Ba2GeAl (R3m)

This crystal was modelled from Ba2GaAl (R3m) by replacing Ga by Ge.

Our DFT code relaxed the cell in PBEsol, with our DFT code's soft PAW datasets, plane waves to 420 eV, Gaussian smearing of 0.1 eV. A copy was also relaxed with the hybrid HSE06 (our DFT code).

Computing times, on virtual CPUs of a shared AMD EPYC server
Method | k-points | One run
PBEsol (our DFT code) | 10×10×10 | 54 s on 1 CPU
r2SCAN (our DFT code) | 10×10×10 | 90 s on 1 CPU
TM (VASP) | 10×10×10 | not given
HSE06 (our DFT code) | 8×8×8 | 44 s on 6 CPUs
HISS (our DFT code) | 8×8×8 | 52 s on 6 CPUs
One run is the wall time to compute the 4-atom cell from scratch, at fixed geometry with those k-points, plus any analysis of its bands, orbitals and charges, which differs between methods.

The plasma energy is the unscreened one, from the bands' slopes on the Fermi surface, which was sampled on a fine grid of its own, and not on the k-mesh. It is not the plasmon's energy, which is shifted by transitions between bands. Among metals that have been measured, Drude fits to optical data mostly come within 10% of such values for simple and noble metals. They are up to about 40% lower for transition metals and their compounds, and lower still for strongly correlated ones. The mean over directions is a root mean square. The resistivity is only the part that phonons cause in a perfect, ordered crystal, by the Boltzmann equation with harmonic phonons and no thermal expansion. In tests, half of 74 compounds measured 1.1 to 2 times r2SCAN's value, or 1.2 to 2.1 times PBEsol's, in part from their defects. A quarter measured more, carbides often several times as much, and a few about a third less than was computed. The mean over directions is the inverse of the mean conductivity, and is near a polycrystal's value. HSE06 tends to make a metal's bands too wide and its moments too large, so a GGA is often nearer to measurement.

Property | PBEsol | HSE06
Formation energy (eV/atom) | −0.398 | −0.430
Volume per atom (Å³) | 37.05 | 39.29
Resistivity from phonons at 300 K (mean over directions), in μΩ cm | 64.2 | n/a
Drude plasma energy (mean over directions), in eV | 2.83 | n/a

It has no band gap in PBEsol. It has none in HSE06 or HISS either. Local-orbital PBEsol in the program CP2K has no result, as it failed a test of convergence.

At 0 K, PBEsol finds no imaginary vibration in a supercell of 256 atoms, though the machine-learned potential PET-OMAD-S finds it unstable, with imaginary vibration at the zone centre (down to 98i cm⁻¹).

The crystal is trigonal, R3m (No. 160, hexagonal axes), with a = 4.329 Å, c = 27.388 Å. Its sites are Al 3a (0, 0, 0.7642); Ge 3a (0, 0, 0.4113); Ba 3a (0, 0, 0.9994), 3a (0, 0, 0.1782).